Relaxed structures: Cu2GeSe3

In Cu2GeSe3, one Se atom in 15 (next to 3 Cu and 1 Ge) was replaced by S, Cl or As. All runs used one cell of 30 atoms, in which the atoms and the lattice relaxed.

S substituting for Se (next to 3 Cu and 1 Ge) in Cu2GeSe3 (Imm2), 1 in 15, relaxed in r2SCAN:
30
Lattice="-5.9493 5.8415 -2.7663 5.949 5.8387 2.7612 7.9325 0.0022 -5.528" pbc="T T T"
Se 3.953 5.832 -6.944
Cu 3.969 3.881 -5.525
Cu 3.946 7.795 -5.531
Se 5.964 3.845 -4.224
Se 9.945 3.849 -4.234
Se 1.973 3.852 -4.222
Se 1.977 7.843 -4.186
Se 5.953 7.831 -4.241
Se 9.9 7.827 -4.232
Ge -1.98 5.844 -2.925
Ge 1.987 5.836 -2.924
Ge 5.959 5.844 -2.945
Ge 9.902 5.834 -2.941
Cu 2.005 1.949 -2.764
Cu 5.958 1.941 -2.764
Cu 5.925 9.722 -2.767
Cu 1.868 9.726 -2.677
Se 0.003 1.962 -1.468
Se 3.934 9.699 -1.458
Se 3.982 2.003 -1.43
Se 3.989 5.821 -1.409
Se 7.923 5.822 -1.401
Se 11.891 5.829 -1.426
Se 0.004 5.859 -1.401
S -0.002 9.741 -1.416
Cu -0.003 7.903 -0.081
Cu 0.018 3.878 -0.018
Cu 3.96 7.785 -0.013
Cu 4.083 3.884 0.082
Ge 5.945 5.797 2.57

Cl substituting for Se (next to 3 Cu and 1 Ge) in Cu2GeSe3 (Imm2), 1 in 15, relaxed in r2SCAN:
30
Lattice="-5.8805 5.899 -2.731 5.8714 5.9558 2.8718 7.8366 -0.0725 -5.6072" pbc="T T T"
Se 4.002 5.936 -6.891
Cu 3.918 3.914 -5.577
Cu 7.863 3.859 -5.471
Cu 4.036 7.912 -5.534
Se 2.023 7.841 -4.261
Se 1.951 3.881 -4.216
Se 5.872 3.923 -4.171
Se 9.862 3.958 -4.178
Se 9.773 7.947 -4.151
Se 5.792 0.074 -4.138
Se 5.949 7.995 -4.13
Ge -2.003 5.898 -2.87
Ge 1.969 5.878 -2.91
Ge 5.879 5.948 -2.902
Cu 1.831 1.951 -2.783
Ge 9.806 5.956 -2.828
Cu 2.038 9.76 -2.837
Cu 5.84 2.031 -2.716
Cu 5.823 9.912 -2.666
Cl 0.004 9.279 -1.748
Se 3.818 1.974 -1.474
Se 0.01 5.826 -1.374
Se -0.03 2.036 -1.311
Se 7.786 5.922 -1.315
Se 3.935 5.961 -1.323
Se 3.845 9.841 -1.306
Cu 3.861 3.912 -0.082
Cu 0.015 7.751 0.072
Cu 3.935 7.928 0.149
Ge 5.854 5.794 2.662

As substituting for Se (next to 3 Cu and 1 Ge) in Cu2GeSe3 (Imm2), 1 in 15, relaxed in r2SCAN:
30
Lattice="-5.9193 5.8751 -2.7851 5.9186 5.8745 2.7853 7.8914 -0.0006 -5.5695" pbc="T T T"
Se 3.94 5.895 -6.996
Cu 3.946 3.927 -5.589
Cu 3.96 7.853 -5.57
Cu 7.894 3.906 -5.543
Se 1.978 7.876 -4.251
Se 5.944 0.015 -4.204
Se 1.973 3.886 -4.239
Se 5.91 3.885 -4.231
Se 9.872 3.894 -4.222
Se 5.934 7.878 -4.232
Se 9.857 7.887 -4.248
Ge -1.991 5.876 -2.939
Ge 1.969 5.883 -2.946
Ge 5.912 5.879 -2.932
Ge 9.89 5.902 -2.93
Cu 1.948 1.973 -2.792
Cu 5.914 1.97 -2.787
Cu 1.959 9.778 -2.775
Cu 5.917 9.797 -2.796
Se 3.933 1.99 -1.46
As -0.001 9.655 -1.517
Se 3.944 9.751 -1.454
Se -0.001 1.999 -1.419
Se -0.005 5.86 -1.412
Se 3.926 5.868 -1.389
Se 7.897 5.869 -1.405
Cu 3.957 3.895 0.013
Cu -0.001 7.879 -0.017
Cu 3.96 7.853 0.008
Ge 5.921 5.781 2.525
